Tetragonal Cu3Se2 from first principles

Cu3Se2 was built from Cu3Te2 (P4mm) by replacing Te by Se.

The geometry is from PBEsol (VASP, 500 eV cutoff) under symmetry constraints. Values from the machine-learned potential PET-OMat-S and PBE (Quantum ESPRESSO) follow a separate relaxation.

Computing times, on virtual CPUs of a shared server
Method | k-points | One run
PBEsol (VASP) | 9×9×6 | not given
PBE (Quantum ESPRESSO) | 9×9×6 | 1.8 min on 2 CPUs
r2SCAN (GPAW) | 9×9×6 | not given
PET-OMat-S | n/a | under 1 s on 1 CPU
One run is the wall time to compute the 5-atom cell from scratch, at fixed geometry with those k-points, plus any analysis of its bands, orbitals and charges, which differs between methods.

The density of states is a broadened average over interpolated bands, and can be 20% or more from the value at the Fermi level itself.

Formation energy (eV/atom): PBEsol gives −0.105, PET-OMat-S gives −0.094, PBE gives −0.084
Volume per atom (Å³): PBEsol gives 16.21, PET-OMat-S gives 17.01, PBE gives 17.13
Bulk modulus (GPa): PET-OMat-S gives 73
Density of states within 0.4 eV of E_F (states/eV per atom): PBEsol gives 0.46, PBE gives 0.50

It has no band gap in PBEsol, and the states at the Fermi level are mainly Cu d and Se p.

A sample of this composition has been made, with a cell that fits P-421m (quoted by Ralph et al., 2025).

At 0 K, PET-OMat-S finds it unstable, with imaginary vibration in a supercell of 40 atoms (down to 39i cm⁻¹).

data_Cu3Se2
_symmetry_space_group_name_H-M 'P4mm'
_symmetry_Int_Tables_number 99
_cell_length_a 3.78
_cell_length_b 3.78
_cell_length_c 5.67
_cell_angle_alpha 90
_cell_angle_beta 90
_cell_angle_gamma 90
loop_
_atom_site_label
_atom_site_fract_x
_atom_site_fract_y
_atom_site_fract_z
Cu1 0 0.5 0.9834
Cu2 0 0 0.2991
Se1 0 0 0.7204
Se2 0.5 0.5 0.2837